Pb3C2Ge (I-4m2)

This crystal was modelled from Si3C2Ge (I-4m2; itself made from SiC by substitution) by replacing Si by Pb.

VASP relaxed the cell in PBE, with PBE PAW potentials (C, Ge_d, Pb_d), a 520 eV cutoff, Gaussian smearing of 0.1 eV. A copy was also relaxed with the machine-learned potential PET-OMat-S.

Computing times, on virtual CPUs of a shared server
Method | k-points | One run
PBE (VASP) | 9×9×9 | not given
r2SCAN (GPAW) | 9×9×9 | 13 min on 6 CPUs
PET-OMat-S | n/a | under 1 s on 1 CPU
One run is the wall time to compute the 6-atom cell from scratch, at fixed geometry with those k-points, plus any analysis of its bands, orbitals and charges, which differs between methods.

The density of states is a broadened average over interpolated bands, and can be 20% or more from the value at the Fermi level itself. The orbitals' densities at the program's own Fermi level add up to more than the PBE density of states. Two such values in three are over 10% too low, and some by half. The formation energy's elemental references include diamond-cubic C.

The crystal is tetragonal, I-4m2 (No. 119), with a = 3.938 Å, c = 18.372 Å. Its sites are C 4e (0, 0, 0.3223); Pb 4f (0, 1/2, 0.1065), 2d (1/2, 0, 1/4); Ge 2a (0, 0, 0).

At 0 K, PET-OMat-S finds no imaginary vibration in a supercell of 24 atoms. In PBE it is unstable against its elements.

Property | PBE | PET-OMat-S
Formation energy (eV/atom) | 1.144 | 1.130
Volume per atom (Å³) | 23.74 | 23.64
Bulk modulus (GPa) | n/a | 58
Density of states at E_F (states/eV per atom) | 0.24 | n/a

It has no band gap in PBE.